Relaxed structures from a DFT study of interstitial Li in BAs (F-43m)

They can include metastable forms and reference structures, such as a clean host or a free molecule. Learned potentials proposed many of the starting structures, and made any amorphous part.

A periodic cell (As27B27Li, charge +1), relaxed in r2SCAN:
55
Lattice="-7.1767 0 7.1767 0 7.1767 7.1767 -7.1767 7.1767 0" pbc="T T T"
B -2.391 2.389 0.029
B -4.807 4.806 0.029
B -7.188 7.186 0.022
B -2.395 0.02 2.401
B -4.794 2.403 2.409
B -0.021 2.393 2.4
B -7.178 4.802 2.4
B -2.404 4.792 2.409
B -4.803 7.174 2.401
As -3.599 3.597 3.597
As -5.99 5.987 3.599
As -8.385 8.384 3.599
B -4.808 0.021 4.814
B -7.176 2.389 4.814
B -2.405 2.403 4.798
B -9.56 4.814 4.819
B -4.793 4.791 4.798
B -0.022 4.806 4.813
B -7.187 7.186 4.793
B -2.391 7.173 4.813
B -4.815 9.558 4.821
As -5.989 3.599 5.989
As -8.373 6 5.997
As -3.601 5.987 5.99
As -10.775 8.384 5.99
As -6.002 8.372 5.997
As -8.385 10.773 5.989
B -4.805 2.393 7.184
B -7.189 4.788 7.19
B -2.394 4.802 7.183
B -9.585 7.184 7.189
B -4.79 7.188 7.19
B -7.186 9.584 7.19
As -10.776 10.775 8.332
As -8.384 3.599 8.384
As -10.774 5.989 8.384
As -6.004 6.002 8.366
As -13.168 8.381 8.384
As -8.371 8.37 8.366
As -3.602 8.383 8.385
As -5.991 10.772 8.385
As -8.384 13.167 8.385
B -4.824 4.822 9.558
B -7.187 7.186 9.588
B -9.552 9.55 9.557
As -8.384 5.988 10.771
As -10.769 8.326 10.776
As -5.991 8.383 10.771
As -13.221 10.78 10.775
Li -10.77 10.774 10.79
As -8.329 10.768 10.776
As -10.783 13.223 10.776
As -8.381 8.379 13.172
As -10.776 10.774 13.228
As -13.171 13.17 13.173

A periodic cell (As64B64Li, charge +1), relaxed in r2SCAN:
129
Lattice="-9.5689 0 9.5689 0 9.5689 9.5689 -9.5689 9.5689 0" pbc="T T T"
B -0.006 0.008 0.006
B -2.389 2.389 0.005
B -4.774 4.773 0.012
B -7.19 7.19 0.016
B -2.387 0.008 2.387
B -4.784 2.394 2.393
B -0.005 2.39 2.388
B -7.176 4.786 2.394
B -2.393 4.785 2.393
B -9.569 7.179 2.394
B -4.785 7.177 2.393
B -7.179 9.569 2.394
As -3.589 3.59 3.588
As -5.98 5.981 3.589
As -8.372 8.373 3.59
As -10.764 10.766 3.591
B -4.773 0.012 4.773
B -7.176 2.393 4.786
B -2.393 2.394 4.784
B -9.567 4.784 4.784
B -4.785 4.785 4.785
B -0.01 4.774 4.774
B -11.948 7.189 4.771
B -7.176 7.176 4.785
B -2.392 7.176 4.785
B -9.568 9.569 4.784
B -4.785 9.567 4.784
B -7.188 11.948 4.774
As -5.98 3.588 5.98
As -8.373 5.98 5.98
As -3.588 5.98 5.98
As -10.76 8.375 5.98
As -5.98 8.372 5.98
As -13.154 10.77 5.981
As -8.376 10.761 5.981
As -10.768 13.154 5.981
B -7.189 0.014 7.191
B -9.569 2.394 7.179
B -4.785 2.393 7.177
B -11.948 4.772 7.189
B -7.176 4.786 7.176
B -2.393 4.785 7.176
B -14.327 7.202 7.201
B -9.568 7.176 7.176
B -4.785 7.175 7.175
B -0.015 7.189 7.192
B -11.958 9.572 7.173
B -7.176 9.568 7.176
B -2.393 9.569 7.179
B -4.772 11.946 7.189
B -9.573 11.958 7.175
B -7.202 14.327 7.202
As -8.372 3.59 8.372
As -10.76 5.98 8.376
As -5.98 5.98 8.372
As -13.143 8.386 8.387
As -8.37 8.37 8.37
As -3.59 8.371 8.371
As -15.549 10.77 8.378
As -10.765 10.764 8.375
As -5.981 10.76 8.377
As -8.386 13.143 8.389
As -13.157 13.157 8.371
As -10.771 15.548 8.378
B -7.179 2.394 9.569
B -9.568 4.784 9.568
B -4.785 4.784 9.567
B -11.956 7.174 9.573
B -7.175 7.176 9.568
B -2.394 7.18 9.569
B -14.355 9.573 9.573
B -9.567 9.566 9.565
B -4.783 9.568 9.568
B -11.963 11.962 9.567
B -7.174 11.956 9.575
B -9.575 14.355 9.575
As -10.765 3.591 10.764
As -13.155 5.98 10.769
As -8.374 5.98 10.761
As -15.549 8.377 10.771
As -10.763 8.374 10.765
As -5.979 8.375 10.761
As -17.94 10.766 10.766
As -13.153 10.764 10.766
As -8.377 10.762 10.765
As -3.592 10.766 10.764
As -15.549 13.154 10.761
As -10.766 13.152 10.767
As -5.981 13.155 10.769
As -13.153 15.548 10.76
As -8.377 15.549 10.771
As -10.765 17.94 10.766
B -7.188 4.772 11.949
B -4.77 7.189 11.948
B -9.572 7.173 11.958
B -11.962 9.566 11.963
B -7.173 9.573 11.957
B -14.356 11.957 11.957
B -9.566 11.962 11.964
B -11.958 14.356 11.958
As -8.388 8.389 13.143
As -13.141 13.14 13.144
As -15.548 15.55 13.101
As -13.15 17.95 13.15
As -10.768 5.98 13.155
As -13.157 8.37 13.158
As -15.549 10.761 13.154
As -10.764 10.763 13.153
As -5.98 10.77 13.154
As -17.947 13.15 13.152
As -8.37 13.158 13.158
As -10.76 15.549 13.154
B -7.203 7.203 14.326
B -14.327 14.327 14.326
B -9.573 9.573 14.358
B -11.955 11.955 14.357
As -13.154 10.759 15.548
As -15.547 13.1 15.55
As -10.76 13.154 15.549
As -13.1 15.548 15.548
As -10.77 8.376 15.551
As -8.376 10.77 15.55
Li -15.546 15.548 15.556
As -17.998 15.552 15.552
As -15.552 17.999 15.55
As -10.766 10.767 17.94
As -13.152 13.151 17.947
As -15.552 15.551 17.999
As -17.949 17.949 17.95

A periodic cell (As27B27Li, charge +1), relaxed in HSE06:
55
Lattice="-7.1767 0 7.1767 0 7.1767 7.1767 -7.1767 7.1767 0" pbc="T T T"
B -2.391 2.389 0.029
B -4.807 4.806 0.029
B -7.188 7.186 0.022
B -2.395 0.02 2.401
B -4.794 2.403 2.409
B -0.021 2.393 2.4
B -7.178 4.802 2.4
B -2.404 4.792 2.409
B -4.803 7.174 2.401
As -3.599 3.597 3.597
As -5.99 5.987 3.599
As -8.385 8.384 3.599
B -4.808 0.021 4.814
B -7.176 2.389 4.814
B -2.405 2.403 4.798
B -9.56 4.814 4.819
B -4.793 4.791 4.798
B -0.022 4.806 4.813
B -7.187 7.186 4.793
B -2.391 7.173 4.813
B -4.815 9.558 4.821
As -5.989 3.599 5.989
As -8.373 6 5.997
As -3.601 5.987 5.99
As -10.775 8.384 5.99
As -6.002 8.372 5.997
As -8.385 10.773 5.989
B -4.805 2.393 7.184
B -7.189 4.788 7.19
B -2.394 4.802 7.183
B -9.585 7.184 7.189
B -4.79 7.188 7.19
B -7.186 9.584 7.19
As -10.776 10.775 8.332
As -8.384 3.599 8.384
As -10.774 5.989 8.384
As -6.004 6.002 8.366
As -13.168 8.381 8.384
As -8.371 8.37 8.366
As -3.602 8.383 8.385
As -5.991 10.772 8.385
As -8.384 13.167 8.385
B -4.824 4.822 9.558
B -7.187 7.186 9.588
B -9.552 9.55 9.557
As -8.384 5.988 10.771
As -10.769 8.326 10.776
As -5.991 8.383 10.771
As -13.221 10.78 10.775
Li -10.77 10.774 10.79
As -8.329 10.768 10.776
As -10.783 13.223 10.776
As -8.381 8.379 13.172
As -10.776 10.774 13.228
As -13.171 13.17 13.173

A periodic cell (As27B27Li, net moment 1 μB), relaxed in HSE06:
55
Lattice="-7.1767 0 7.1767 0 7.1767 7.1767 -7.1767 7.1767 0" pbc="T T T"
B -2.391 2.39 0.031
B -4.807 4.804 0.031
B -7.188 7.186 0.022
B -2.393 0.021 2.404
B -4.795 2.402 2.412
B -0.022 2.392 2.403
B -7.177 4.803 2.403
B -2.403 4.792 2.412
B -4.805 7.174 2.404
As -3.599 3.597 3.595
As -5.99 5.987 3.596
As -8.385 8.384 3.596
B -4.807 0.021 4.816
B -7.176 2.39 4.816
B -2.404 2.403 4.803
B -9.557 4.817 4.824
B -4.794 4.791 4.802
B -0.022 4.805 4.815
B -7.188 7.186 4.797
B -2.391 7.173 4.816
B -4.818 9.555 4.824
As -5.989 3.599 5.987
As -8.374 6 5.994
As -3.601 5.987 5.988
As -10.774 8.384 5.987
As -6.002 8.372 5.994
As -8.385 10.772 5.987
B -4.807 2.391 7.188
B -7.19 4.788 7.193
B -2.392 4.804 7.188
B -9.584 7.184 7.194
B -4.791 7.188 7.194
B -7.185 9.583 7.194
As -10.776 10.774 8.332
As -8.385 3.599 8.381
As -10.774 5.989 8.381
As -6.003 6.002 8.364
As -13.168 8.38 8.38
As -8.372 8.37 8.364
As -3.601 8.383 8.381
As -5.99 10.773 8.381
As -8.383 13.167 8.38
B -4.826 4.823 9.565
B -7.188 7.186 9.59
B -9.55 9.549 9.565
As -8.385 5.988 10.768
As -10.771 8.325 10.771
As -5.99 8.384 10.768
As -13.223 10.779 10.771
Li -10.773 10.774 10.791
As -8.329 10.769 10.771
As -10.781 13.223 10.771
As -8.382 8.379 13.167
As -10.776 10.774 13.221
As -13.17 13.169 13.167

A periodic cell (As27B27Li, charge +1), relaxed in DD-RSH-CAM:
55
Lattice="-7.1767 0 7.1767 0 7.1767 7.1767 -7.1767 7.1767 0" pbc="T T T"
B -2.391 2.389 0.029
B -4.807 4.806 0.029
B -7.188 7.186 0.022
B -2.395 0.02 2.401
B -4.794 2.403 2.409
B -0.021 2.393 2.4
B -7.178 4.802 2.4
B -2.404 4.792 2.409
B -4.803 7.174 2.401
As -3.599 3.597 3.597
As -5.99 5.987 3.599
As -8.385 8.384 3.599
B -4.808 0.021 4.814
B -7.176 2.389 4.814
B -2.405 2.403 4.798
B -9.56 4.814 4.819
B -4.793 4.791 4.798
B -0.022 4.806 4.813
B -7.187 7.186 4.793
B -2.391 7.173 4.813
B -4.815 9.558 4.821
As -5.989 3.599 5.989
As -8.373 6 5.997
As -3.601 5.987 5.99
As -10.775 8.384 5.99
As -6.002 8.372 5.997
As -8.385 10.773 5.989
B -4.805 2.393 7.184
B -7.189 4.788 7.19
B -2.394 4.802 7.183
B -9.585 7.184 7.189
B -4.79 7.188 7.19
B -7.186 9.584 7.19
As -10.776 10.775 8.332
As -8.384 3.599 8.384
As -10.774 5.989 8.384
As -6.004 6.002 8.366
As -13.168 8.381 8.384
As -8.371 8.37 8.366
As -3.602 8.383 8.385
As -5.991 10.772 8.385
As -8.384 13.167 8.385
B -4.824 4.822 9.558
B -7.187 7.186 9.588
B -9.552 9.55 9.557
As -8.384 5.988 10.771
As -10.769 8.326 10.776
As -5.991 8.383 10.771
As -13.221 10.78 10.775
Li -10.77 10.774 10.79
As -8.329 10.768 10.776
As -10.783 13.223 10.776
As -8.381 8.379 13.172
As -10.776 10.774 13.228
As -13.171 13.17 13.173

A periodic cell (As27B27Li, net moment 1 μB), relaxed in DD-RSH-CAM:
55
Lattice="-7.1767 0 7.1767 0 7.1767 7.1767 -7.1767 7.1767 0" pbc="T T T"
B -2.391 2.39 0.031
B -4.807 4.804 0.031
B -7.188 7.186 0.022
B -2.393 0.021 2.404
B -4.795 2.402 2.412
B -0.022 2.392 2.403
B -7.177 4.803 2.403
B -2.403 4.792 2.412
B -4.805 7.174 2.404
As -3.599 3.597 3.595
As -5.99 5.987 3.596
As -8.385 8.384 3.596
B -4.807 0.021 4.816
B -7.176 2.39 4.816
B -2.404 2.403 4.803
B -9.557 4.817 4.824
B -4.794 4.791 4.802
B -0.022 4.805 4.815
B -7.188 7.186 4.797
B -2.391 7.173 4.816
B -4.818 9.555 4.824
As -5.989 3.599 5.987
As -8.374 6 5.994
As -3.601 5.987 5.988
As -10.774 8.384 5.987
As -6.002 8.372 5.994
As -8.385 10.772 5.987
B -4.807 2.391 7.188
B -7.19 4.788 7.193
B -2.392 4.804 7.188
B -9.584 7.184 7.194
B -4.791 7.188 7.194
B -7.185 9.583 7.194
As -10.776 10.774 8.332
As -8.385 3.599 8.381
As -10.774 5.989 8.381
As -6.003 6.002 8.364
As -13.168 8.38 8.38
As -8.372 8.37 8.364
As -3.601 8.383 8.381
As -5.99 10.773 8.381
As -8.383 13.167 8.38
B -4.826 4.823 9.565
B -7.188 7.186 9.59
B -9.55 9.549 9.565
As -8.385 5.988 10.768
As -10.771 8.325 10.771
As -5.99 8.384 10.768
As -13.223 10.779 10.771
Li -10.773 10.774 10.791
As -8.329 10.769 10.771
As -10.781 13.223 10.771
As -8.382 8.379 13.167
As -10.776 10.774 13.221
As -13.17 13.169 13.167
